Crystal record: MoFeAl6 (C2/m)

This crystal was modelled from MoFeGa6 (C2/m; itself made from TcPt3 by substitution) by replacing Ga by Al.

GPAW relaxed the cell in PBEsol, with GPAW's PBE PAW data sets, plane waves to 550 eV, Gaussian smearing of 0.1 eV. A copy was also relaxed with the machine-learned potential SevenNet-l3i5.

Computing times, on virtual CPUs of a shared server
Method | k-points | One run
PBEsol (GPAW) | 12×12×6 | 2.7 min on 6 CPUs
SevenNet-l3i5 | n/a | under 1 s on 1 CPU
One run is the wall time to compute the 8-atom cell from scratch, at fixed geometry with those k-points, plus any analysis of its bands, orbitals and charges, which differs between methods.

The density of states is a broadened average over interpolated bands, and can be 20% or more from the value at the Fermi level itself. The properties listed below are for a state with no moment on Fe.

The crystal is monoclinic (C2/m). Its primitive cell in fractional coordinates:
a, b, c = 4.812, 4.812, 7.799 Å; α, β, γ = 113.99°, 113.99°, 44.44°
Fe 0 0 0.5
Al 0.744 0.744 0.6211
Al 0.2474 0.2474 0.8727
Al 0.4984 0.4984 0.7372
Al 0.7526 0.7526 0.1273
Al 0.256 0.256 0.3789
Al 0.5016 0.5016 0.2628
Mo 0 0 0

At 0 K, SevenNet-l3i5 finds it unstable, with imaginary vibration in a supercell of 64 atoms (down to 45i cm⁻¹).

Method | Formation energy (eV/atom) | Volume per atom (Å³) | Bulk modulus (GPa) | Density of states at E_F (states/eV per atom)
PBEsol | −0.207 | 14.20 | n/a | 0.55
SevenNet-l3i5 | −0.262 | 14.62 | 146 | n/a

It has no band gap in PBEsol, and the states at the Fermi level are mainly Fe d and Mo d.